Relaxed structures: Ga2PAs

One point defect at a time was put into Ga2PAs: P vacancy (site 1 of 3); As vacancy (site 3 of 3); Ga vacancy (next to 2 As and 2 P). The perfect cell has 36 atoms. Its lattice was held, and the atoms relaxed.

A neutral P vacancy (site 1 of 3) in Ga2PAs (C2), 36-atom cell, relaxed in PBE:
35
Lattice="5.623 0 -5.6232 -2.8113 -8.4365 -5.623 -2.8113 8.4365 -5.623" pbc="T T T"
As 0.096 -2.714 -14.173
Ga 1.397 -4.248 -12.662
Ga -1.35 -1.349 -12.721
Ga 1.436 1.395 -12.638
As -2.746 -2.805 -11.275
P 0.013 0.023 -11.257
P -2.813 2.782 -11.222
Ga 1.38 -7.298 -10.09
Ga -4.101 -1.198 -9.973
Ga -1.389 1.422 -9.876
Ga 1.461 4.232 -9.879
Ga -1.366 -4.325 -9.814
Ga 1.401 -1.339 -9.83
As 2.766 -5.773 -8.539
P 0 -8.434 -8.435
As 0 -2.814 -8.435
P -2.767 0.074 -8.443
P 2.767 0.074 -8.426
As 0 2.852 -8.435
As -2.766 -5.773 -8.33
Ga 1.366 -4.325 -7.056
Ga -1.4 -1.339 -7.039
Ga 1.389 1.422 -6.993
Ga -1.461 4.232 -6.99
Ga 4.101 -1.198 -6.896
Ga -1.379 -7.298 -6.779
As -2.811 -2.787 -5.623
As 2.746 -2.805 -5.594
P -0.013 0.023 -5.612
P -2.811 2.797 -5.623
P 2.813 2.782 -5.647
Ga -1.396 -4.248 -4.207
Ga -1.436 1.395 -4.231
Ga 1.35 -1.349 -4.148
As -0.095 -2.714 -2.696

A neutral As vacancy (site 3 of 3) in Ga2PAs (C2), 36-atom cell, spin-polarized, relaxed in PBE:
35
Lattice="5.623 0 -5.6232 -2.8113 -8.4365 -5.623 -2.8113 8.4365 -5.623" pbc="T T T"
As 0.031 -2.824 -14.054
As 0.009 2.785 -14.047
Ga 1.457 -4.401 -12.71
Ga -1.401 -1.355 -12.641
Ga 1.458 1.381 -12.599
As -2.8 -2.827 -11.204
P 0 0.016 -11.246
Ga 1.376 -7.068 -9.87
Ga 1.402 -1.355 -9.851
Ga -1.458 1.381 -9.893
Ga 1.441 4.196 -9.873
Ga -1.457 -4.401 -9.782
Ga -4.215 -1.326 -9.842
P -0.026 -8.384 -8.43
As -0.03 -2.824 -8.438
P -2.811 0.033 -8.435
P 2.837 0.052 -8.439
As -0.009 2.785 -8.446
Ga -1.484 -6.975 -7.101
Ga 1.371 -4.241 -6.996
Ga -1.407 -1.326 -7.027
Ga 4.21 -1.328 -7.047
Ga 1.436 1.369 -6.999
Ga -1.434 4.195 -6.991
P -0.044 -5.646 -5.667
As -2.822 -2.827 -5.665
As 2.812 -2.783 -5.623
P 0.011 0.04 -5.593
P -2.767 2.79 -5.579
P 2.812 2.771 -5.623
Ga -1.377 -4.242 -4.255
Ga 1.413 -1.328 -4.199
Ga -1.327 1.461 -4.145
As 0 -2.797 -2.812
P -0.011 0.04 -0.03

A neutral Ga vacancy (next to 2 As and 2 P) in Ga2PAs (C2), 36-atom cell, relaxed in PBE:
35
Lattice="5.623 0 -5.6232 -2.8113 -8.4365 -5.623 -2.8113 8.4365 -5.623" pbc="T T T"
P -2.783 0.037 -14.039
Ga -1.394 -1.353 -12.661
Ga 1.462 1.324 -12.656
Ga 1.407 -4.226 -12.597
P -0.002 -5.621 -11.224
As -2.827 -2.787 -11.244
P -0.001 0.009 -11.247
P -2.814 2.775 -11.23
As 0.004 5.637 -11.231
Ga 1.38 -7.041 -9.874
Ga 1.437 4.138 -9.878
Ga -1.357 -4.195 -9.826
Ga 1.401 -1.373 -9.825
Ga -4.231 -1.308 -9.826
Ga -1.462 1.304 -9.827
As 2.811 -5.609 -8.455
P -2.803 -0.076 -8.408
P 2.811 0.025 -8.439
As -0.002 2.74 -8.429
As -2.792 5.634 -8.438
As 2.81 5.614 -8.449
As -0.137 -2.652 -8.287
Ga 4.208 -1.35 -7.056
Ga -1.377 -7.056 -6.997
Ga 1.33 -4.211 -6.999
Ga 1.414 1.33 -6.954
Ga -1.432 4.156 -6.997
As -2.7 -2.658 -5.763
P 0.003 -0.084 -5.65
P 5.6 0.019 -5.641
P -2.804 2.739 -5.633
Ga -1.385 -4.194 -4.307
Ga -1.405 1.299 -4.301
Ga 1.421 -1.3 -4.197
As 0.001 2.78 -2.827
